Relaxed structures: InAl3P3As

In InAl3P3As, every P atom was replaced by N or Sb. Each began in the structure of InAl3P3As, and the atoms and the lattice relaxed within its symmetry.

InAl3P3As (R3m), relaxed in SCAN+rVV10 (VASP):
{"group": "R3m", "cell": {"a": 3.967, "c": 38.929}, "sites": [["Al", "3a", 0, 0, 0.0017], ["Al", "3a", 0, 0, 0.2508], ["Al", "3a", 0, 0, 0.7481], ["As", "3a", 0, 0, 0.9388], ["In", "3a", 0, 0, 0.4991], ["P", "3a", 0, 0, 0.1906], ["P", "3a", 0, 0, 0.4337], ["P", "3a", 0, 0, 0.6872]]}

InAl3N3As (R3m), relaxed in r2SCAN (our DFT code):
{"group": "R3m", "cell": {"a": 3.384, "c": 34.581}, "sites": [["Al", "3a", 0, 0, 0.2505], ["Al", "3a", 0, 0, 0.7605], ["Al", "3a", 0, 0, 0.9875], ["As", "3a", 0, 0, 0.0579], ["In", "3a", 0, 0, 0.5052], ["N", "3a", 0, 0, 0.3056], ["N", "3a", 0, 0, 0.5688], ["N", "3a", 0, 0, 0.8139]]}

InAl3N3As (R3m), relaxed in PBEsol (our DFT code):
{"group": "R3m", "cell": {"a": 3.351, "c": 34.951}, "sites": [["Al", "3a", 0, 0, 0.0137], ["Al", "3a", 0, 0, 0.2383], ["Al", "3a", 0, 0, 0.7498], ["As", "3a", 0, 0, 0.9431], ["In", "3a", 0, 0, 0.4938], ["N", "3a", 0, 0, 0.1857], ["N", "3a", 0, 0, 0.4309], ["N", "3a", 0, 0, 0.6948]]}

InAl3N3As (R3m), relaxed in SCAN+rVV10 (VASP):
{"group": "R3m", "cell": {"a": 3.368, "c": 34.57}, "sites": [["Al", "3a", 0, 0, 0.0127], ["Al", "3a", 0, 0, 0.2392], ["Al", "3a", 0, 0, 0.7495], ["As", "3a", 0, 0, 0.9424], ["In", "3a", 0, 0, 0.4946], ["N", "3a", 0, 0, 0.1861], ["N", "3a", 0, 0, 0.431], ["N", "3a", 0, 0, 0.6945]]}

InAl3Sb3As (R3m), relaxed in SCAN+rVV10 (VASP):
{"group": "R3m", "cell": {"a": 4.328, "c": 42.497}, "sites": [["Al", "3a", 0, 0, 0.2556], ["Al", "3a", 0, 0, 0.7471], ["Al", "3a", 0, 0, 0.9963], ["As", "3a", 0, 0, 0.9384], ["In", "3a", 0, 0, 0.5003], ["Sb", "3a", 0, 0, 0.1932], ["Sb", "3a", 0, 0, 0.4347], ["Sb", "3a", 0, 0, 0.6844]]}
